Relaxed structures: GaNbO4

In GaNbO4, every Nb atom was replaced by V, Sb or Ta. Each began in the structure of GaNbO4, and the atoms and the lattice relaxed within its symmetry.

GaNbO4 (P1), relaxed in PBEsol (VASP):
24
Lattice="-6.3224 1.8144 0.0051 -0.0099 7.2262 -0.0163 2.0429 -3.6016 -6.6232" pbc="T T T"
O -2.484 -1.737 -6.589
O -2.788 1.7 -6.45
Ga 0.373 -0.01 -5.089
O -0.29 -1.76 -4.756
O -0.404 1.695 -4.726
Nb -2.555 1.77 -4.677
Nb 0.233 3.584 -4.676
Ga -2.369 5.421 -4.704
O -4.296 5.354 -4.491
O -1.972 3.594 -4.413
O -2.195 -0.02 -4.115
O -4.376 1.849 -4.045
O 0.02 3.532 -2.653
O -2.031 5.375 -2.475
O -2.377 1.824 -2.333
O 0.001 0.16 -2.164
Nb -1.896 -0.094 -1.883
Ga -1.774 3.615 -1.869
O -3.926 3.742 -1.918
O -4.011 7.136 -1.906
Nb -4.49 1.898 -1.77
Ga -4.759 5.406 -1.664
O -1.257 3.637 -0.179
O -1.85 7.094 -0.07

GaNbO4 (P1), relaxed in r2SCAN (VASP):
24
Lattice="-6.3374 1.8156 0.0118 -0.0098 7.2313 -0.0136 2.0541 -3.6065 -6.6441" pbc="T T T"
O -2.484 -1.739 -6.597
O -2.79 1.699 -6.473
Ga 0.376 -0.012 -5.102
O -0.29 -1.763 -4.762
O -0.391 1.697 -4.737
Nb -2.565 1.77 -4.699
Nb 0.247 3.584 -4.681
Ga -2.366 5.425 -4.702
O -4.298 5.359 -4.487
O -1.982 3.594 -4.419
O -2.194 -0.017 -4.136
O -4.38 1.849 -4.063
O 0.023 3.534 -2.656
O -2.04 5.381 -2.48
O -2.378 1.822 -2.325
O 0.009 0.149 -2.174
Nb -1.889 -0.095 -1.88
Ga -1.775 3.615 -1.885
O -3.935 3.741 -1.92
O -4.016 7.137 -1.901
Nb -4.497 1.899 -1.755
Ga -4.76 5.408 -1.668
O -1.297 3.641 -0.181
O -1.845 7.104 -0.066

GaTaO4 (P1), relaxed in PBEsol (VASP):
24
Lattice="-6.3202 1.8242 0.0042 -0.0088 7.2691 -0.0176 2.0412 -3.6213 -6.6027" pbc="T T T"
O -2.472 -1.738 -6.57
O -2.778 1.701 -6.45
Ga 0.373 -0.01 -5.053
O -0.285 -1.756 -4.718
O -0.415 1.7 -4.695
Ta -2.523 1.783 -4.667
Ta 0.217 3.627 -4.676
Ga -2.393 5.457 -4.705
O -4.291 5.392 -4.452
O -1.963 3.626 -4.43
O -2.201 -0.029 -4.085
O -4.362 1.865 -4.023
O 0.011 3.55 -2.647
O -2.039 5.39 -2.456
O -2.372 1.839 -2.333
O -0.008 0.148 -2.162
Ta -1.905 -0.101 -1.9
O -3.929 3.76 -1.927
O -4.007 7.182 -1.905
Ta -4.479 1.91 -1.79
Ga -1.772 3.643 -1.848
Ga -4.749 5.429 -1.681
O -1.26 3.651 -0.162
O -1.851 7.141 -0.059

GaTaO4 (P1), relaxed in r2SCAN (VASP):
24
Lattice="-6.3266 1.8254 0.0091 -0.0088 7.274 -0.0156 2.0479 -3.6256 -6.615" pbc="T T T"
O -2.471 -1.738 -6.572
O -2.777 1.698 -6.466
Ga 0.373 -0.012 -5.055
O -0.284 -1.761 -4.719
O -0.407 1.703 -4.701
Ta -2.527 1.783 -4.685
Ta 0.229 3.627 -4.68
Ga -2.385 5.461 -4.698
O -1.971 3.625 -4.436
O -4.289 5.397 -4.446
O -2.197 -0.025 -4.098
O -4.36 1.864 -4.035
O 0.013 3.554 -2.649
O -2.047 5.397 -2.456
O -2.369 1.837 -2.32
O -0.002 0.138 -2.171
Ta -1.898 -0.101 -1.896
Ga -1.771 3.643 -1.861
O -3.936 3.758 -1.931
O -4.007 7.185 -1.9
Ta -4.481 1.911 -1.776
Ga -4.743 5.432 -1.687
O -1.298 3.655 -0.161
O -1.845 7.15 -0.056

GaVO4 (P1), held on the lattice of GaNbO4, relaxed in PBEsol (VASP):
24
Lattice="-6.3221 1.8143 0.0052 -0.0098 7.2263 -0.0162 2.0429 -3.6016 -6.6236" pbc="T T T"
O -2.561 -1.863 -6.585
O -2.699 1.898 -6.314
Ga 0.126 0.014 -5.15
O -0.338 -2.004 -4.811
O -0.019 2.004 -4.804
V -2.716 1.802 -4.64
Ga -2.301 5.399 -4.604
O -1.805 0.125 -4.451
V 0.389 3.601 -4.377
O -4.274 5.571 -4.429
O -4.369 1.654 -4.295
O -2.244 3.465 -4.139
O 0.061 3.586 -2.589
O -2.104 5.501 -2.556
O -2.401 1.692 -2.359
O 0.178 0.013 -2.141
Ga -1.972 3.606 -1.975
V -1.982 -0.037 -1.906
O -3.973 7.145 -1.893
O -4.013 3.627 -1.829
V -4.549 1.807 -1.617
Ga -4.704 5.397 -1.553
O -1.73 7.139 -0.352
O -1.466 3.624 -0.248
